Relaxed structures: Ag3In4Sn

One point defect at a time was put into Ag3In4Sn: Sn-on-Ag antisite (site 1 of 3); In-on-Sn antisite; N interstitial. The perfect cell has 32 atoms. Its lattice was held, and the atoms relaxed.

Ag3In4Sn (P3m1), relaxed in r2SCAN:
{"group": "P3m1", "cell": {"a": 3.221, "c": 20.302}, "sites": [["Ag", "1a", 0, 0, 0.7705], ["Ag", "1a", 0, 0, 0.982], ["Ag", "1c", "2/3", "1/3", 0.8761], ["In", "1a", 0, 0, 0.2311], ["In", "1b", "1/3", "2/3", 0.0952], ["In", "1b", "1/3", "2/3", 0.6565], ["In", "1c", "2/3", "1/3", 0.3718], ["Sn", "1a", 0, 0, 0.5168]]}

Ag3In4Sn (P3m1), relaxed in PBEsol:
{"group": "P3m1", "cell": {"a": 3.189, "c": 20.028}, "sites": [["Ag", "1a", 0, 0, 0.0179], ["Ag", "1a", 0, 0, 0.2301], ["Ag", "1b", "1/3", "2/3", 0.1241], ["In", "1a", 0, 0, 0.7683], ["In", "1b", "1/3", "2/3", 0.6277], ["In", "1c", "2/3", "1/3", 0.3434], ["In", "1c", "2/3", "1/3", 0.9051], ["Sn", "1a", 0, 0, 0.4835]]}

A neutral Sn-on-Ag antisite (site 1 of 3) in Ag3In4Sn (P3m1), 32-atom cell, relaxed in r2SCAN:
{"group": "P3m1", "cell": {"a": 6.442, "c": 20.302}, "sites": [["Ag", "1a", 0, 0, 0.7707], ["Ag", "1b", "1/3", "2/3", 0.8756], ["Ag", "3d", 0.0003, 0.5001, 0.9831], ["Ag", "3d", 0.0132, 0.5066, 0.7662], ["Ag", "3d", 0.3603, 0.1802, 0.8717], ["In", "1a", 0, 0, 0.2338], ["In", "1b", "1/3", "2/3", 0.3731], ["In", "1c", "2/3", "1/3", 0.0986], ["In", "1c", "2/3", "1/3", 0.6546], ["In", "3d", 0.1662, 0.3324, 0.6537], ["In", "3d", 0.1669, 0.3337, 0.0993], ["In", "3d", 0.3321, 0.166, 0.375], ["In", "3d", 0.5, 0.0001, 0.2361], ["Sn", "1a", 0, 0, 0.5222], ["Sn", "1a", 0, 0, 0.9708], ["Sn", "3d", 0.5001, 0.0003, 0.5152]]}

A neutral Sn-on-Ag antisite (site 1 of 3) in Ag3In4Sn (P3m1), 32-atom cell, relaxed in PBEsol:
{"group": "P3m1", "cell": {"a": 6.378, "c": 20.028}, "sites": [["Ag", "1a", 0, 0, 0.7707], ["Ag", "1b", "1/3", "2/3", 0.8759], ["Ag", "3d", 0.0009, 0.5005, 0.9833], ["Ag", "3d", 0.015, 0.5075, 0.7658], ["Ag", "3d", 0.3609, 0.1804, 0.8715], ["In", "1a", 0, 0, 0.2361], ["In", "1b", "1/3", "2/3", 0.374], ["In", "1c", "2/3", "1/3", 0.0972], ["In", "1c", "2/3", "1/3", 0.6561], ["In", "3d", 0.1653, 0.3306, 0.6537], ["In", "3d", 0.1667, 0.3334, 0.0994], ["In", "3d", 0.3329, 0.1665, 0.375], ["In", "3d", 0.5002, 0.0003, 0.236], ["Sn", "1a", 0, 0, 0.518], ["Sn", "1a", 0, 0, 0.9698], ["Sn", "3d", 0.5001, 0.0002, 0.5161]]}

A neutral In-on-Sn antisite in Ag3In4Sn (P3m1), 32-atom cell, relaxed in r2SCAN:
{"group": "P3m1", "cell": {"a": 6.442, "c": 20.302}, "sites": [["Ag", "1a", 0, 0, 0.7695], ["Ag", "1a", 0, 0, 0.9791], ["Ag", "1b", "1/3", "2/3", 0.8785], ["Ag", "3d", 0.0149, 0.5075, 0.7689], ["Ag", "3d", 0.3391, 0.1696, 0.8738], ["Ag", "3d", 0.5049, 0.0097, 0.982], ["In", "1a", 0, 0, 0.2287], ["In", "1a", 0, 0, 0.5115], ["In", "1b", "1/3", "2/3", 0.3847], ["In", "1c", "2/3", "1/3", 0.0988], ["In", "1c", "2/3", "1/3", 0.6599], ["In", "3d", 0.0032, 0.5016, 0.232], ["In", "3d", 0.165, 0.3301, 0.6534], ["In", "3d", 0.1665, 0.333, 0.0936], ["In", "3d", 0.3352, 0.1676, 0.3712], ["Sn", "3d", 0.5015, 0.003, 0.5215]]}

A neutral In-on-Sn antisite in Ag3In4Sn (P3m1), 32-atom cell, relaxed in PBEsol:
{"group": "P3m1", "cell": {"a": 6.378, "c": 20.028}, "sites": [["Ag", "1a", 0, 0, 0.769], ["Ag", "1a", 0, 0, 0.981], ["Ag", "1b", "1/3", "2/3", 0.8754], ["Ag", "3d", 0.0017, 0.5008, 0.7684], ["Ag", "3d", 0.3352, 0.1676, 0.8748], ["Ag", "3d", 0.5003, 0.0007, 0.9818], ["In", "1a", 0, 0, 0.2319], ["In", "1a", 0, 0, 0.5158], ["In", "1b", "1/3", "2/3", 0.3768], ["In", "1c", "2/3", "1/3", 0.0955], ["In", "1c", "2/3", "1/3", 0.6556], ["In", "3d", 0.0006, 0.5003, 0.2326], ["In", "3d", 0.1661, 0.3323, 0.6548], ["In", "3d", 0.1664, 0.3328, 0.0947], ["In", "3d", 0.3343, 0.1671, 0.3744], ["Sn", "3d", 0.5002, 0.0004, 0.5181]]}

A neutral N interstitial in Ag3In4Sn (P3m1), 32-atom cell, relaxed in r2SCAN:
{"group": "P3m1", "cell": {"a": 6.442, "c": 20.302}, "sites": [["Ag", "1b", "1/3", "2/3", 0.7705], ["Ag", "1b", "1/3", "2/3", 0.9766], ["Ag", "1c", "2/3", "1/3", 0.8806], ["Ag", "3d", 0.1625, 0.3251, 0.874], ["Ag", "3d", 0.3153, 0.1577, 0.9821], ["Ag", "3d", 0.3458, 0.1729, 0.7706], ["In", "1a", 0, 0, 0.1018], ["In", "1a", 0, 0, 0.6586], ["In", "1b", "1/3", "2/3", 0.2232], ["In", "1c", "2/3", "1/3", 0.3727], ["In", "3d", 0.1717, 0.3435, 0.3758], ["In", "3d", 0.3341, 0.167, 0.233], ["In", "3d", 0.5001, 0.0003, 0.0908], ["In", "3d", 0.5021, 0.0042, 0.6564], ["N", "1a", 0, 0, 0.3119], ["Sn", "1b", "1/3", "2/3", 0.5328], ["Sn", "3d", 0.3302, 0.1651, 0.5094]]}

A neutral N interstitial in Ag3In4Sn (P3m1), 32-atom cell, relaxed in PBEsol:
{"group": "P3m1", "cell": {"a": 6.378, "c": 20.028}, "sites": [["Ag", "1b", "1/3", "2/3", 0.77], ["Ag", "1b", "1/3", "2/3", 0.9771], ["Ag", "1c", "2/3", "1/3", 0.8797], ["Ag", "3d", 0.1625, 0.325, 0.8739], ["Ag", "3d", 0.3183, 0.1591, 0.9823], ["Ag", "3d", 0.345, 0.1725, 0.7696], ["In", "1a", 0, 0, 0.1002], ["In", "1a", 0, 0, 0.6582], ["In", "1b", "1/3", "2/3", 0.2267], ["In", "1c", "2/3", "1/3", 0.3724], ["In", "3d", 0.0004, 0.5002, 0.0914], ["In", "3d", 0.1718, 0.3435, 0.3766], ["In", "3d", 0.3354, 0.1677, 0.232], ["In", "3d", 0.5011, 0.0023, 0.6559], ["N", "1a", 0, 0, 0.3108], ["Sn", "1b", "1/3", "2/3", 0.5279], ["Sn", "3d", 0.332, 0.166, 0.5122]]}
